Relaxed structures: W2TiMoO8

The amount of N in W2TiMoO8 was varied, by putting it in place of one O atom (site 6 of 8) in cells of 36, 24 and 12 atoms. In each cell the atoms and the lattice relaxed.

N substituting for O (site 6 of 8) in W2TiMoO8 (Cm), 4.17% N, relaxed in r2SCAN:
36
Lattice="4.8307 5.9369 -0.3224 -4.8307 5.9369 0.3224 -3.0348 0 7.1921" pbc="T T T"
O 0.074 1.978 0.052
W 0.09 3.968 0.086
W 0.09 7.905 0.086
O 0.074 9.896 0.052
W -4.685 5.937 0.462
O 2.053 3.963 0.619
O 2.053 7.911 0.619
O -2.733 5.937 0.952
O -0.857 3.958 1.823
O -0.857 7.916 1.823
O -5.626 5.937 2.216
Mo 1.164 4.086 2.46
N 1.097 5.937 2.465
Mo 1.164 7.787 2.46
Mo -3.596 5.937 2.792
O -3.522 3.917 2.917
O -3.522 7.957 2.917
W 3.044 5.937 3.242
O -1.77 2.022 3.558
W -1.665 4.025 3.585
O -1.573 5.937 3.59
W -1.665 7.849 3.585
O -1.77 9.851 3.558
O 0.194 3.923 4.267
O 0.194 7.951 4.267
O -4.646 5.937 4.546
O -2.094 3.996 5.451
O -2.094 7.878 5.451
O -6.923 5.937 5.765
Ti -0.01 3.94 6.213
O 0.106 5.937 6.159
Ti -0.01 7.934 6.213
O -4.811 3.957 6.452
Ti -4.839 5.937 6.453
O -4.811 7.917 6.452
O -2.986 5.937 7.18

N substituting for O (site 6 of 8) in W2TiMoO8 (Cm), 4.17% N, relaxed in PBEsol:
36
Lattice="4.7396 5.9141 -0.3239 -4.7396 5.9141 0.3239 -2.9786 0 7.2128" pbc="T T T"
O 0.079 1.971 0.053
W 0.064 3.949 0.058
W 0.064 7.879 0.058
O 0.079 9.857 0.053
W -4.627 5.914 0.441
O 2.024 3.952 0.66
O 2.024 7.877 0.66
O -2.657 5.914 0.995
O 3.951 5.914 1.553
O -0.853 3.938 1.795
O -0.853 7.89 1.795
Mo 1.15 4.058 2.482
N 1.074 5.914 2.475
Mo 1.15 7.77 2.482
Mo -3.51 5.914 2.808
O -3.474 3.908 2.912
O -3.474 7.92 2.912
W 3.016 5.914 3.254
O -1.691 2.008 3.571
W -1.592 4.005 3.578
O -1.505 5.914 3.597
W -1.592 7.823 3.578
O -1.691 9.821 3.571
O 0.256 3.909 4.303
O 0.256 7.92 4.303
O -4.514 5.914 4.571
O -2.068 3.974 5.461
O -2.068 7.854 5.461
O -6.831 5.914 5.783
Ti -0.046 3.934 6.236
O 0.031 5.914 6.176
Ti -0.046 7.894 6.236
O -4.776 3.946 6.466
Ti -4.794 5.914 6.486
O -4.776 7.882 6.466
O -2.932 5.914 7.201

N substituting for O (site 6 of 8) in W2TiMoO8 (Cm), 6.25% N, relaxed in r2SCAN:
24
Lattice="4.9157 -1.997 -0.3001 1.8465 1.9465 6.8898 -4.8769 -5.8951 0.3188" pbc="T T T"
W 0.16 -3.902 0.117
O 0.184 -1.969 0.125
W 0.105 -0.033 0.109
O 2.121 -3.977 0.652
O -2.803 -5.884 0.888
O 4.154 -2.057 1.581
O -0.84 -3.89 1.867
Mo 1.265 0.117 2.449
N 1.123 -5.91 2.461
Mo 1.139 -4.074 2.47
O 1.543 -1.983 2.682
O 3.197 -0.076 3.238
O 3.065 -3.941 3.294
W 3.336 -2.006 3.362
W -1.826 -3.965 3.549
O 0.092 -3.924 4.225
O 0.245 -0.056 4.287
O 2.924 -1.969 5.214
O -2.132 -3.989 5.441
O 5.032 -0.007 5.848
Ti 5.009 -2.011 6.008
Ti -0.033 -3.958 6.131
O 0.175 -2.019 6.158
O 1.792 -3.968 6.826

N substituting for O (site 6 of 8) in W2TiMoO8 (Cm), 6.25% N, relaxed in PBEsol:
24
Lattice="4.8181 -1.9763 -0.3146 1.8041 1.9602 6.9011 -4.8058 -5.8953 0.3187" pbc="T T T"
W 0.121 -3.903 0.091
O 0.165 -1.966 0.11
W 0.088 -0.035 0.089
O 2.085 -3.959 0.68
O -2.752 -5.875 0.933
O 4.036 -2.03 1.537
O -0.855 -3.887 1.832
N 1.076 -5.9 2.454
Mo 1.133 -4.056 2.477
Mo 1.224 0.111 2.456
O 1.467 -1.968 2.679
O 3.148 -0.043 3.234
O 3.052 -3.914 3.279
W 3.288 -1.976 3.337
W -1.768 -3.938 3.54
O 0.128 -3.908 4.238
O 0.28 -0.041 4.31
O 2.831 -1.947 5.205
O -2.117 -3.965 5.45
O 4.879 0.013 5.849
Ti 4.858 -1.988 6.005
Ti -0.092 -3.927 6.153
O 0.08 -1.994 6.16
O 1.751 -3.946 6.836

N substituting for O (site 6 of 8) in W2TiMoO8 (Cm), 12.5% N, relaxed in r2SCAN:
12
Lattice="0 -3.8803 0 -5.0972 -1.9402 0.2634 -2.0061 -1.9402 -6.9456" pbc="T T T"
W -6.871 -3.88 -6.511
O -4.978 -3.88 -6.092
O -2.805 -1.94 -5.024
Mo -5.886 -3.88 -4.282
N -5.666 -5.82 -3.818
W -3.829 -5.82 -3.405
O -3.858 -3.88 -3.375
O -1.814 -1.94 -2.696
O -3.932 -1.94 -1.415
Ti -2 -1.94 -0.897
O -1.63 -3.88 -0.706
O -0.127 -1.94 -0.07

N substituting for O (site 6 of 8) in W2TiMoO8 (Cm), 12.5% N, relaxed in PBEsol:
12
Lattice="0 -3.8777 0 -5.0407 -1.9388 0.2754 -1.9668 -1.9388 -6.9309" pbc="T T T"
W -6.786 -3.878 -6.489
O -4.891 -3.878 -6.049
O -2.756 -1.939 -5.027
Mo -5.789 -3.878 -4.248
N -5.628 -5.817 -3.8
W -3.774 -5.817 -3.403
O -3.785 -3.878 -3.366
O -1.771 -1.939 -2.685
O -3.899 -1.939 -1.405
Ti -1.992 -1.939 -0.888
O -1.63 -3.878 -0.701
O -0.113 -1.939 -0.072
